CrMoC (I-4m2)

CrMoC was built from WMoC (I-4m2; itself made from Mo2N by substitution) by replacing W by Cr.

Structure relaxed by PBEsol in the program VASP. Also run on that structure: r2SCAN+rVV10 (VASP). Relaxed separately: the machine-learned potential PET-OMat-S.

Computing times, on virtual CPUs of a shared server
Method | k-points | One run
PBEsol (VASP) | 12×12×12 | 2.8 min on 2 CPUs
r2SCAN+rVV10 (VASP) | 12×12×12 | 6.6 min on 4 CPUs
PET-OMat-S | n/a | under 1 s on 1 CPU
One run is the wall time to compute the 6-atom cell from scratch, at fixed geometry with those k-points, plus any analysis of its bands, orbitals and charges, which differs between methods.

The density of states is a broadened average over interpolated bands, and can be 20% or more from the value at the Fermi level itself. The properties listed below are for a state with no moment on Cr. The formation energy's elemental references include diamond-cubic C.

The crystal is tetragonal (I-4m2). Its primitive cell in JSON:
{"lattice_angstrom": [[0.0, 3.8585, 2.9151], [0.0, 3.8585, -2.9151], [-2.9151, -3.8585, 0.0]], "species": ["C", "C", "Mo", "Mo", "Cr", "Cr"], "fractional": [[0.75, 0.25, 0.5], [0.5, 0.5, 0.0], [0.4905, 0.9905, 0.5], [0.0095, 0.5095, 0.5], [0.2495, 0.2495, 0.0], [0.7505, 0.7505, 0.0]]}

Property | PBEsol | PET-OMat-S | r2SCAN+rVV10
Formation energy (eV/atom) | −0.022 | 0.008 | n/a
Volume per atom (Å³) | 10.93 | 11.40 | n/a
Bulk modulus (GPa) | n/a | 205 | n/a
Density of states at E_F (states/eV per atom) | 0.68 | n/a | 0.62

It has no band gap in PBEsol, and the states at the Fermi level are mainly Cr d and Mo d.

At 0 K, PET-OMat-S finds no imaginary vibration in a supercell of 48 atoms.